Relaxed structures from a DFT study of Mg on Hf's site in HfO2 (P42/nmc)

They can include metastable forms and reference structures, such as a clean host or a free molecule. Learned potentials proposed many of the starting structures, and made any amorphous part.

A periodic cell (Hf19MgO40, charge -2), relaxed in r2SCAN:
60
Lattice="3.5764 7.1528 -5.2019 3.5764 7.1528 5.2019 7.1528 -3.5764 -5.2019" pbc="T T T"
O 9.834 2.65 -8.113
O 8.087 4.475 -7.503
Hf 6.318 4.475 -6.485
Hf 9.927 4.486 -6.514
O 6.313 2.681 -5.534
O 9.782 2.679 -5.536
O 6.279 6.276 -5.492
O 9.804 6.294 -5.545
O 13.415 9.795 -5.506
O 8.07 0.875 -4.878
O 4.498 4.459 -4.883
O 8.02 4.486 -4.879
O 11.592 8.044 -4.896
O 8.043 8.072 -4.933
Hf 8.064 -0.932 -3.905
Hf 4.439 2.666 -3.906
Hf 8.049 2.68 -3.9
Hf 11.626 6.243 -3.925
Hf 4.48 6.259 -3.881
Hf 8.033 6.291 -3.901
Hf 8.039 9.832 -3.878
Hf 11.622 9.831 -3.906
O 6.274 -0.864 -2.924
O 2.659 2.677 -2.874
O 6.241 2.661 -2.926
O 9.857 2.712 -2.93
O 6.259 6.072 -2.932
O 9.825 6.229 -2.925
O 9.838 9.868 -2.908
O 6.26 10.019 -2.931
O 4.5 8.041 -2.368
O 8.019 8.048 -2.365
O 4.457 0.913 -2.314
O 8.051 0.959 -2.269
O 4.433 4.436 -2.263
O 8.051 4.413 -2.271
O 11.588 8.045 -2.301
O 8.088 11.659 -2.263
Hf 2.686 0.893 -1.305
Hf 6.258 0.947 -1.322
Hf 9.845 4.412 -1.322
Hf 2.628 4.463 -1.284
Hf 6.242 4.553 -1.295
Mg 6.258 8.043 -1.298
Hf 9.748 8.027 -1.312
Hf 6.283 11.532 -1.291
O 2.665 2.662 -0.289
O 6.265 2.715 -0.301
O 9.873 6.219 -0.342
O 6.268 6.281 -0.24
O 6.26 9.805 -0.238
O 0.898 0.866 0.267
O 4.445 4.476 0.319
O 8.084 4.467 0.305
O 4.296 8.044 0.322
O 8.231 8.043 0.327
Hf 4.508 6.268 1.294
Hf 8.048 6.264 1.276
O 6.288 6.266 2.328
O 4.492 8.032 2.885

A periodic cell (Hf19MgO40), relaxed in r2SCAN:
60
Lattice="3.5764 7.1528 -5.2019 3.5764 7.1528 5.2019 7.1528 -3.5764 -5.2019" pbc="T T T"
O 9.91 2.922 -8.101
O 7.917 4.454 -7.603
Hf 6.17 4.46 -6.518
Hf 9.601 4.528 -6.478
O 6.333 2.674 -5.572
O 9.775 2.704 -5.492
O 6.223 6.235 -5.497
O 9.762 6.346 -5.523
O 13.51 9.762 -5.531
O 8.06 0.95 -4.993
O 4.533 4.369 -4.986
O 8.054 4.524 -4.967
O 7.978 8.096 -4.984
O 11.633 8.096 -4.987
O 4.572 8.017 -4.719
Hf 8.021 -0.812 -4.015
Hf 4.451 2.592 -3.954
Hf 8.026 2.72 -3.955
Hf 4.484 6.13 -3.988
Hf 8.04 6.344 -3.878
Hf 11.71 6.382 -3.891
Hf 7.966 9.794 -3.865
Hf 11.656 9.898 -3.919
O 9.878 6.314 -2.959
O 9.823 9.815 -2.964
O 6.32 -1.167 -2.934
O 6.231 2.714 -2.94
O 9.794 2.713 -2.918
O 6.203 6.257 -2.884
O 6.173 9.858 -2.875
O 2.722 2.601 -2.845
O 4.504 0.801 -2.364
O 7.977 0.885 -2.388
O 4.417 4.517 -2.368
O 8.039 4.538 -2.354
O 8.085 8.046 -2.415
O 11.716 8.085 -2.419
O 7.991 11.623 -2.373
Hf 6.223 4.577 -1.366
Hf 9.849 8.028 -1.393
Hf 2.683 0.885 -1.303
Hf 6.251 0.991 -1.298
Hf 9.809 4.413 -1.332
Hf 2.699 4.496 -1.257
Hf 6.175 11.491 -1.324
Mg 6.524 7.99 -1.207
O 4.523 8.033 -1.119
O 10.018 6.238 -0.396
O 2.616 2.697 -0.297
O 6.297 2.765 -0.334
O 6.303 6.194 -0.16
O 6.259 9.821 -0.183
O 8.217 4.473 0.237
O 8.22 7.987 0.246
O 4.388 4.443 0.252
O 4.372 8.055 0.361
Hf 4.465 6.156 1.329
Hf 8.006 6.226 1.291
O 6.23 6.262 2.353
O 4.466 8.027 2.898

A periodic cell (Hf19MgO40, charge +2), relaxed in r2SCAN:
60
Lattice="3.5764 7.1528 -5.2019 3.5764 7.1528 5.2019 7.1528 -3.5764 -5.2019" pbc="T T T"
O 9.782 2.622 -8.059
O 7.995 4.43 -7.599
Hf 9.822 4.457 -6.689
Hf 6.296 4.443 -6.474
O 10.269 2.871 -5.476
O 6.129 6.234 -5.47
O 13.408 9.96 -5.49
O 6.267 2.699 -5.408
O 10.141 6.094 -5.416
O 8.074 4.462 -4.985
O 8.138 7.859 -4.986
O 4.192 4.381 -4.926
O 11.87 8.007 -4.898
O 8.334 0.989 -4.848
Hf 4.366 6.315 -4.008
Hf 8.065 -0.839 -3.853
Hf 7.987 9.638 -3.939
Hf 11.582 9.861 -3.939
Hf 8.012 2.716 -3.834
Hf 7.921 6.162 -3.848
Hf 4.511 2.765 -3.714
Hf 11.48 6.47 -3.631
O 9.816 2.578 -2.869
O 2.634 2.674 -2.87
O 6.149 6.038 -2.921
O 9.773 9.796 -2.855
O 6.279 10.071 -2.856
O 6.196 -0.884 -2.839
O 6.29 2.738 -2.795
O 9.681 6.329 -2.766
O 4.43 8.039 -2.525
O 7.902 8.042 -2.441
O 7.974 0.895 -2.293
O 4.482 0.972 -2.317
O 8.059 4.459 -2.32
O 8.129 11.799 -2.288
O 4.439 4.353 -2.239
O 11.551 8.022 -2.218
Mg 6.152 7.605 -1.652
Hf 2.604 0.877 -1.393
Hf 9.61 8.145 -1.371
Hf 6.254 11.797 -1.401
Hf 6.233 0.783 -1.262
Hf 9.822 4.618 -1.264
Hf 6.24 4.427 -1.242
Hf 2.696 4.507 -1.198
O 6.355 9.181 -0.394
O 2.757 2.605 -0.265
O 6.348 2.583 -0.232
O 6.158 6.234 -0.19
O 9.806 6.427 -0.206
O 0.851 0.985 0.145
O 5.216 8.727 0.082
O 4.495 4.338 0.327
O 8.039 4.519 0.26
O 8.031 8.162 0.277
Hf 4.526 6.063 1.345
Hf 7.988 6.308 1.263
O 6.298 6.381 2.361
O 4.369 8.09 2.691

A periodic cell (Hf19MgO40, charge -1, atomic moments summing to 0.9 μB), relaxed in r2SCAN:
60
Lattice="3.5764 7.1528 -5.2019 3.5764 7.1528 5.2019 7.1528 -3.5764 -5.2019" pbc="T T T"
O 9.81 2.642 -8.091
O 8.062 4.49 -7.54
Hf 6.283 4.498 -6.512
Hf 9.831 4.533 -6.457
O 6.308 2.694 -5.572
O 9.766 2.697 -5.531
O 6.212 6.284 -5.483
O 9.811 6.357 -5.517
O 13.521 9.826 -5.498
O 8.045 0.96 -4.952
O 7.995 8.102 -4.98
O 4.487 4.387 -4.941
O 8.048 4.539 -4.933
O 11.665 8.075 -4.946
O 4.551 8.034 -4.437
Hf 4.426 2.593 -3.955
Hf 8.068 -0.745 -3.883
Hf 8.036 2.756 -3.927
Hf 4.465 6.101 -3.858
Hf 8.019 6.349 -3.907
Hf 11.627 6.29 -3.935
Hf 8.04 9.847 -3.891
Hf 11.63 9.851 -3.927
O 6.222 2.622 -2.964
O 6.276 -0.902 -2.896
O 2.664 2.604 -2.894
O 9.83 2.715 -2.932
O 6.269 6.066 -2.911
O 9.81 6.172 -2.923
O 9.846 9.878 -2.939
O 6.286 10.025 -2.912
O 4.475 0.883 -2.363
O 8.061 8.036 -2.412
O 11.586 7.993 -2.365
O 8.053 0.913 -2.327
O 8.001 4.36 -2.314
O 4.415 4.452 -2.31
O 8.082 11.69 -2.311
O 4.529 8.009 -2.17
Hf 6.267 0.971 -1.361
Hf 9.762 4.417 -1.353
Hf 2.742 0.912 -1.311
Hf 2.608 4.498 -1.299
Hf 6.211 4.569 -1.299
Mg 6.364 8.024 -1.285
Hf 9.787 8.01 -1.32
Hf 6.288 11.532 -1.29
O 2.581 2.687 -0.302
O 6.272 2.72 -0.325
O 9.99 6.198 -0.335
O 6.259 9.782 -0.256
O 6.257 6.274 -0.228
O 4.43 4.481 0.279
O 8.114 4.473 0.257
O 8.239 7.989 0.263
O 4.253 8.058 0.379
Hf 8.046 6.24 1.286
Hf 4.494 6.262 1.31
O 6.29 6.279 2.324
O 4.483 7.977 3.067

A periodic cell (Hf19MgO40, charge +1, atomic moments summing to 0.9 μB), relaxed in r2SCAN:
60
Lattice="3.5764 7.1528 -5.2019 3.5764 7.1528 5.2019 7.1528 -3.5764 -5.2019" pbc="T T T"
O 9.821 2.62 -8.102
O 8.088 4.444 -7.586
Hf 6.349 4.454 -6.564
Hf 9.842 4.529 -6.567
O 10.038 2.746 -5.513
O 6.114 6.179 -5.5
O 13.447 9.956 -5.509
O 6.302 2.751 -5.449
O 9.92 6.294 -5.443
O 8.115 4.494 -4.981
O 7.99 7.987 -4.981
O 8.2 0.958 -4.894
O 11.875 8.043 -4.937
Hf 11.636 9.891 -3.964
Hf 8.093 2.722 -3.898
Hf 4.426 6.196 -3.949
Hf 8.031 6.237 -3.896
Hf 7.998 9.72 -3.864
Hf 8.105 -0.848 -3.839
Hf 4.555 2.693 -3.796
Hf 11.56 6.461 -3.717
O 6.249 -0.837 -2.866
O 9.908 2.627 -2.909
O 2.691 2.709 -2.933
O 6.323 2.736 -2.858
O 6.243 6.124 -2.936
O 9.841 9.835 -2.883
O 9.758 6.288 -2.811
O 6.292 10.002 -2.76
O 4.457 8.069 -2.352
O 8.026 8.063 -2.425
O 8.156 11.733 -2.377
O 4.493 0.976 -2.337
O 8.034 0.96 -2.325
O 4.481 4.439 -2.335
O 8.099 4.448 -2.335
O 11.582 8.017 -2.283
Mg 6.279 7.725 -1.588
Hf 6.298 11.834 -1.434
Hf 2.683 0.87 -1.286
Hf 6.271 0.876 -1.321
Hf 2.687 4.49 -1.275
Hf 6.285 4.462 -1.3
Hf 9.841 4.615 -1.254
Hf 9.708 8.139 -1.309
O 6.38 2.625 -0.264
O 2.68 2.662 -0.257
O 6.183 6.225 -0.252
O 9.852 6.379 -0.231
O 5.419 8.9 -0.142
O 4.504 4.337 0.248
O 8.072 8.167 0.235
O 7.707 11.455 0.203
O 8.069 4.548 0.255
O 0.904 0.923 0.36
O 4.445 8.125 0.482
Hf 8.059 6.384 1.23
Hf 4.592 6.05 1.255
O 6.327 6.354 2.326
O 4.466 8.17 2.974

A periodic cell (Hf19MgO40, charge +2), relaxed in r2SCAN:
60
Lattice="3.5764 7.1528 -5.2019 3.5764 7.1528 5.2019 7.1528 -3.5764 -5.2019" pbc="T T T"
O 9.574 2.542 -7.967
O 10.035 6.159 -7.867
O 10.62 3.584 -7.843
O 7.983 4.65 -7.463
Hf 6.124 4.402 -6.61
Hf 9.61 4.559 -6.247
O 6.312 2.646 -5.567
O 6.155 6.19 -5.507
O 9.683 2.678 -5.389
O 13.472 9.803 -5.424
O 9.789 6.31 -5.282
O 4.485 4.353 -5.115
O 8.019 0.888 -4.986
O 11.577 7.976 -5
O 7.909 8.033 -4.931
O 8.022 4.536 -4.845
Hf 4.558 6.141 -4.123
Hf 8.03 -0.847 -4.001
Hf 4.312 2.631 -4.005
Hf 11.421 9.667 -3.972
Hf 7.966 2.702 -3.903
Hf 11.638 6.128 -3.904
Hf 7.891 9.807 -3.894
Hf 7.995 6.342 -3.76
Hf 4.572 -0.849 -3.67
O 9.758 10.012 -2.97
O 6.107 2.718 -2.94
O 2.657 2.509 -2.82
O 9.763 2.781 -2.838
O 9.78 6.175 -2.761
O 6.1 9.727 -2.805
O 6.153 6.282 -2.725
O 4.272 4.472 -2.555
O 7.891 11.617 -2.473
O 8.012 1.027 -2.381
O 11.551 8.018 -2.424
O 8.118 8.124 -2.414
O 4.518 0.735 -2.291
O 7.944 4.399 -2.303
Hf 6.035 4.317 -1.553
Hf 9.764 4.445 -1.365
Hf 6.299 0.835 -1.276
Hf 2.657 0.883 -1.291
Hf 2.613 4.514 -1.266
Hf 9.783 7.946 -1.257
Mg 6.441 8.211 -1.298
Hf 6.179 11.573 -1.279
O 6.278 2.652 -0.317
O 2.723 2.746 -0.243
O 9.843 6.219 -0.152
O 6.186 9.865 -0.168
O 7.126 5.28 0.032
O 4.51 4.605 0.067
O 4.464 7.947 0.118
O 1.042 0.907 0.309
O 8.277 4.367 0.298
O 7.995 7.966 0.259
Hf 4.324 6.259 1.335
O 6.17 6.345 2.229
O 4.418 8.047 2.853

A periodic cell (Hf19MgO40, charge +1, atomic moments summing to 0.8 μB), relaxed in r2SCAN:
60
Lattice="3.5764 7.1528 -5.2019 3.5764 7.1528 5.2019 7.1528 -3.5764 -5.2019" pbc="T T T"
O 9.893 2.59 -8.173
O 8.065 4.389 -7.583
Hf 9.898 4.569 -6.544
Hf 6.254 4.603 -6.433
O 9.567 2.76 -5.609
O 9.579 6.333 -5.585
O 13.435 9.835 -5.582
O 5.944 2.648 -5.532
O 6.102 6.413 -5.483
O 4.493 4.617 -4.953
O 11.595 7.977 -4.996
O 7.866 0.883 -4.938
O 7.771 4.502 -4.919
O 7.81 8.129 -4.708
Hf 4.5 6.482 -3.97
Hf 8.078 10.032 -3.979
Hf 8.099 2.729 -3.949
Hf 11.763 6.212 -3.86
Hf 8.042 6.279 -3.854
Hf 11.658 9.728 -3.909
Hf 4.524 2.954 -3.824
Hf 8.207 -0.806 -3.744
O 4.348 0.885 -3.633
O 9.882 2.884 -3.004
O 9.915 6.202 -2.963
O 6.295 -0.857 -2.943
O 6.329 2.546 -2.913
O 6.196 6.138 -2.901
O 9.804 9.653 -2.933
O 2.721 2.711 -2.701
O 6.41 9.815 -2.746
O 8.031 4.499 -2.362
O 11.695 8.045 -2.392
O 4.464 8.085 -2.433
O 8.076 11.647 -2.372
O 8.227 0.883 -2.341
O 4.522 4.373 -2.298
O 4.462 0.875 -2.152
O 8.05 7.728 -2.037
Hf 9.824 4.458 -1.42
Hf 6.449 0.963 -1.35
Hf 2.736 4.569 -1.334
Hf 6.303 4.644 -1.274
Mg 6.17 8.065 -1.306
Hf 9.964 8.116 -1.345
Hf 6.407 11.484 -1.207
Hf 2.616 1.099 -1.138
O 9.328 6.39 -0.422
O 6.111 2.696 -0.336
O 2.673 2.867 -0.127
O 6.385 6.357 -0.139
O 6.42 9.786 -0.072
O 0.764 1.14 0.177
O 7.994 4.301 0.203
O 4.45 4.67 0.222
O 4.314 8.096 0.232
Hf 8.043 5.966 1.323
Hf 4.616 6.383 1.343
O 6.313 6.133 2.42
O 4.564 8.058 2.841

A periodic cell (Hf19MgO40), relaxed in r2SCAN:
60
Lattice="3.5764 7.1528 -5.2019 3.5764 7.1528 5.2019 7.1528 -3.5764 -5.2019" pbc="T T T"
O 9.779 2.41 -8.17
O 10.661 3.565 -7.824
O 8.017 4.392 -7.546
Hf 9.613 4.621 -6.265
O 6.465 2.669 -5.644
O 9.681 2.667 -5.558
O 13.569 9.76 -5.58
O 6.166 6.161 -5.54
O 9.725 6.453 -5.38
O 4.52 4.268 -4.992
O 8.032 0.87 -4.944
O 8.085 4.565 -4.87
O 11.664 8.034 -4.932
O 7.842 8.089 -4.886
Hf 4.586 6.111 -4.094
Hf 7.979 -0.866 -3.972
Hf 8.003 2.703 -3.965
Hf 11.423 9.854 -3.97
Hf 11.619 6.232 -3.863
Hf 4.359 2.576 -3.839
Hf 8.037 6.37 -3.814
Hf 7.785 9.814 -3.796
O 6.206 2.488 -3.003
O 9.802 2.867 -3.007
O 9.698 9.986 -3.03
O 6.207 6.27 -2.871
O 6.322 -0.985 -2.759
O 9.814 6.143 -2.828
O 2.64 2.654 -2.731
O 6.027 9.579 -2.725
O 8.1 0.925 -2.357
O 4.469 4.392 -2.354
O 11.564 8.041 -2.375
O 8.143 8.057 -2.351
O 7.825 11.505 -2.351
O 4.402 0.764 -2.287
O 7.928 4.414 -2.304
Hf 6.289 0.957 -1.407
Hf 9.764 4.372 -1.4
Hf 9.691 11.544 -1.441
Hf 2.653 4.454 -1.287
Hf 6.182 4.599 -1.267
Hf 2.633 0.905 -1.189
Mg 6.479 8.03 -1.23
Hf 9.838 7.95 -1.237
Hf 6.176 11.428 -1.158
O 6.351 2.699 -0.383
O 9.951 6.147 -0.262
O 2.635 2.726 -0.173
O 6.274 6.305 -0.203
O 6.229 9.708 -0.076
O 4.225 8.085 0.196
O 4.406 4.476 0.255
O 8.128 4.457 0.267
O 8.253 7.982 0.341
O 1.067 0.863 0.368
Hf 4.426 6.31 1.22
Hf 7.995 6.206 1.349
O 6.176 6.079 2.289
O 4.501 8.011 2.866

A periodic cell (Hf47MgO96, charge -2), relaxed in r2SCAN:
144
Lattice="0 -7.1528 10.4038 7.1528 -10.7293 0 7.1528 10.7293 0" pbc="T T T"
O 0.878 0.889 0.248
O 4.489 0.888 0.248
O 8.034 -6.277 0.308
O 4.468 -6.244 0.298
O 4.49 -2.665 0.298
O 8.067 -2.691 0.308
O 11.602 -2.692 0.309
O 8.076 0.896 0.304
O 11.595 0.896 0.304
O 4.483 4.452 0.308
O 8.05 4.486 0.298
O 8.031 8.065 0.298
Hf 8.062 -8.088 1.315
Hf 8.055 -4.491 1.321
Hf 11.615 -4.492 1.322
Hf 4.467 -4.449 1.307
Hf 0.909 -0.861 1.314
Hf 4.455 -0.864 1.314
Hf 8.053 -0.89 1.318
Hf 11.618 -0.89 1.318
Hf 4.455 2.64 1.316
Hf 8.048 2.69 1.306
Hf 11.622 2.689 1.307
Hf 8.051 6.281 1.308
O 6.27 -8.016 2.296
O 9.834 -7.884 2.282
O 2.683 -4.525 2.286
O 6.257 -4.47 2.301
O 9.835 -4.419 2.31
O 2.682 -1.053 2.277
O 6.246 -0.924 2.295
O 9.835 -0.87 2.31
O 13.424 -0.921 2.296
O 6.246 2.71 2.296
O 9.835 2.659 2.292
O 6.261 6.259 2.304
O 8.068 -9.835 2.828
O 4.448 0.896 2.829
O 4.466 -6.262 2.89
O 8.04 -6.205 2.926
O 0.891 -2.732 2.924
O 4.475 -2.732 2.922
O 8.051 -2.681 2.904
O 11.621 -2.682 2.904
O 8.024 0.889 2.902
O 11.646 0.891 2.902
O 4.476 4.524 2.928
O 8.05 4.467 2.89
Hf 6.326 -9.839 3.873
Hf 9.833 -6.38 3.929
Hf 6.245 -6.255 3.896
Hf 2.681 -6.195 3.911
Hf 6.266 -2.685 3.898
Hf 9.836 -2.747 3.925
Hf 13.405 -2.686 3.899
Hf 2.684 -2.557 3.927
Mg 2.682 0.895 3.88
Hf 6.19 0.894 3.873
Hf 9.835 0.889 3.913
Hf 6.27 4.475 3.897
O 6.143 -11.633 4.878
O 6.143 -8.039 4.875
O 6.256 -4.47 4.914
O 9.836 -4.545 4.92
O 13.416 -4.47 4.915
O 2.682 -4.396 4.905
O 6.373 -0.903 4.877
O 9.837 -0.931 4.888
O 6.379 2.691 4.875
O 9.834 2.718 4.877
O 9.835 -8.106 4.987
O 2.684 -0.834 4.986
O 4.367 -9.836 5.522
O 7.831 -9.836 5.529
O 8.006 -6.3 5.506
O 11.669 -6.3 5.507
O 4.429 -6.217 5.489
O 8.091 -2.724 5.507
O 11.582 -2.725 5.507
O 0.851 -2.64 5.507
O 4.513 -2.64 5.506
O 4.688 0.896 5.53
O 8.152 0.892 5.522
O 8.09 4.513 5.489
Hf 8.072 -11.588 6.507
Hf 8.079 -8.081 6.504
Hf 11.593 -8.08 6.505
Hf 4.475 -8.033 6.462
Hf 8.056 -4.506 6.507
Hf 11.615 -4.506 6.507
Hf 0.893 -4.438 6.496
Hf 4.472 -4.438 6.495
Hf 4.444 -0.858 6.505
Hf 8.048 -0.907 6.475
Hf 11.622 -0.907 6.474
Hf 8.045 2.696 6.461
O 6.26 -11.637 7.497
O 2.683 -8.031 7.496
O 6.262 -8.033 7.492
O 2.683 -4.476 7.505
O 6.26 -4.47 7.503
O 9.836 -4.468 7.515
O 13.41 -4.472 7.503
O 6.257 -0.908 7.498
O 9.835 -0.901 7.505
O 6.257 2.695 7.492
O 9.835 -11.623 7.56
O 9.835 -8.053 7.56
O 8.054 -13.438 8.113
O 4.476 -9.83 8.103
O 8.059 -9.839 8.11
O 0.888 -6.25 8.074
O 4.478 -6.25 8.074
O 8.059 -6.239 8.105
O 11.611 -6.241 8.106
O 4.463 -2.709 8.112
O 8.046 -2.688 8.104
O 11.624 -2.689 8.105
O 4.458 0.89 8.11
O 8.042 0.899 8.103
Hf 6.255 -13.413 9.107
Hf 2.682 -9.82 9.087
Hf 6.254 -9.832 9.106
Hf 2.683 -6.265 9.054
Hf 6.26 -6.26 9.085
Hf 9.835 -6.252 9.136
Hf 13.411 -6.26 9.085
Hf 2.682 -2.705 9.124
Hf 6.262 -2.683 9.107
Hf 9.835 -2.665 9.1
Hf 6.263 0.897 9.105
Hf 9.835 -9.848 9.155
O 6.225 -15.209 10.099
O 9.834 -11.653 10.137
O 6.265 -11.621 10.101
O 9.836 -8.05 10.132
O 2.683 -8.03 10.098
O 6.3 -8.041 10.096
O 13.37 -8.042 10.096
O 2.683 -4.5 10.11
O 6.293 -4.478 10.099
O 9.835 -4.451 10.107
O 6.252 -0.891 10.102
O 9.836 -0.87 10.101

A periodic cell (Hf47MgO96), relaxed in r2SCAN:
144
Lattice="0 -7.1528 10.4038 7.1528 -10.7293 0 7.1528 10.7293 0" pbc="T T T"
O 4.587 -6.272 0.3
O 8.059 -6.133 0.252
O 8.097 -2.659 0.252
O 11.693 -2.656 0.307
O 4.426 -2.619 0.288
O 4.375 0.88 0.277
O 8.116 0.908 0.277
O 11.73 0.901 0.296
O 4.406 4.406 0.314
O 8.053 4.457 0.278
O 8.027 7.902 0.256
O 0.915 0.887 0.559
Hf 8.031 -7.925 1.226
Hf 4.46 -4.437 1.232
Hf 0.875 -1.03 1.225
Hf 11.604 -4.493 1.251
Hf 8.022 -0.882 1.298
Hf 8.015 2.675 1.309
Hf 11.626 2.69 1.347
Hf 8.04 -4.388 1.353
Hf 4.38 -0.864 1.378
Hf 11.618 -0.884 1.357
Hf 4.375 2.629 1.382
Hf 8.029 6.179 1.376
O 6.335 -8.25 2.344
O 2.705 -4.582 2.278
O 6.213 -4.406 2.301
O 9.854 -4.344 2.296
O 6.23 -0.953 2.286
O 9.799 -0.927 2.311
O 13.49 -0.678 2.342
O 9.8 2.731 2.292
O 6.229 2.752 2.3
O 6.208 6.198 2.324
O 9.727 -8.063 2.371
O 2.577 -0.894 2.363
O 4.516 0.896 2.838
O 4.519 -6.367 2.896
O 8.012 -6.209 2.861
O 0.854 -2.736 2.868
O 8.027 -2.697 2.893
O 4.396 -2.635 2.904
O 11.675 -2.57 2.899
O 8 0.9 2.858
O 11.487 0.899 2.852
O 4.388 4.42 2.918
O 8.029 4.502 2.936
Hf 9.776 -6.405 3.949
Hf 2.703 -6.216 3.909
Hf 6.255 -6.248 3.94
Hf 6.212 -2.671 3.868
Hf 9.842 -2.728 3.899
Hf 13.4 -2.718 3.949
Hf 2.631 -2.554 3.94
Hf 6.221 0.897 3.905
Hf 9.739 0.894 3.926
Hf 6.197 4.453 3.883
Hf 6.008 -9.843 3.971
Mg 2.929 0.887 4.028
O 8.078 -9.845 4.093
O 6.126 -11.678 4.932
O 6.129 -8.013 4.927
O 9.813 -4.556 4.889
O 6.299 -4.454 4.904
O 13.415 -4.498 4.932
O 2.712 -4.392 4.894
O 6.375 -0.894 4.884
O 9.869 -0.899 4.896
O 6.35 2.686 4.903
O 9.897 2.693 4.897
O 9.842 -8.07 5.09
O 2.694 -0.896 5.081
O 4.478 -9.842 5.492
O 8.009 -6.279 5.481
O 11.692 -6.298 5.503
O 4.444 -6.196 5.496
O 11.566 -2.753 5.498
O 0.859 -2.695 5.482
O 8.144 -2.688 5.487
O 4.575 -2.648 5.496
O 4.625 0.886 5.505
O 8.13 0.909 5.489
O 7.899 -9.847 5.564
O 8.142 4.48 5.551
Hf 11.651 -8.076 6.521
Hf 4.489 -8.006 6.48
Hf 0.924 -4.491 6.534
Hf 11.659 -4.524 6.512
Hf 4.489 -4.426 6.5
Hf 8.088 -4.449 6.465
Hf 4.489 -0.88 6.522
Hf 8.075 -0.892 6.472
Hf 11.655 -0.944 6.487
Hf 8.065 2.68 6.521
Hf 8.146 -11.731 6.581
Hf 8.158 -7.969 6.582
O 6.299 -11.633 7.51
O 2.701 -8.028 7.522
O 6.293 -8.042 7.502
O 2.715 -4.464 7.524
O 6.299 -4.511 7.499
O 9.858 -4.486 7.511
O 13.438 -4.432 7.52
O 6.302 -0.897 7.508
O 9.847 -0.889 7.502
O 6.286 2.703 7.522
O 9.895 -11.649 7.605
O 9.908 -8.031 7.619
O 8.107 -9.822 8.038
O 8.094 -13.375 8.079
O 4.5 -9.83 8.075
O 4.494 -6.279 8.094
O 8.103 -6.311 8.082
O 11.667 -6.221 8.112
O 4.513 -2.716 8.098
O 8.071 -2.716 8.08
O 11.645 -2.652 8.086
O 4.499 0.886 8.094
O 8.07 0.901 8.078
O 0.909 -6.224 8.194
Hf 6.277 -13.358 9.104
Hf 2.721 -9.864 9.076
Hf 6.291 -9.788 9.056
Hf 9.882 -9.804 9.141
Hf 2.727 -6.277 9.132
Hf 6.292 -6.264 9.067
Hf 9.887 -6.249 9.137
Hf 2.739 -2.665 9.137
Hf 6.297 -2.731 9.102
Hf 9.863 -2.696 9.078
Hf 6.295 0.842 9.105
Hf 13.418 -6.26 9.163
O 6.383 -15.164 10.107
O 6.223 -11.551 10.094
O 9.934 -11.596 10.131
O 2.577 -8.081 10.117
O 13.523 -8.083 10.108
O 6.313 -8.022 10.098
O 2.596 -4.467 10.128
O 6.279 -4.51 10.111
O 9.927 -4.457 10.12
O 6.176 -0.958 10.103
O 9.94 -0.927 10.082
O 9.922 -8.024 10.163
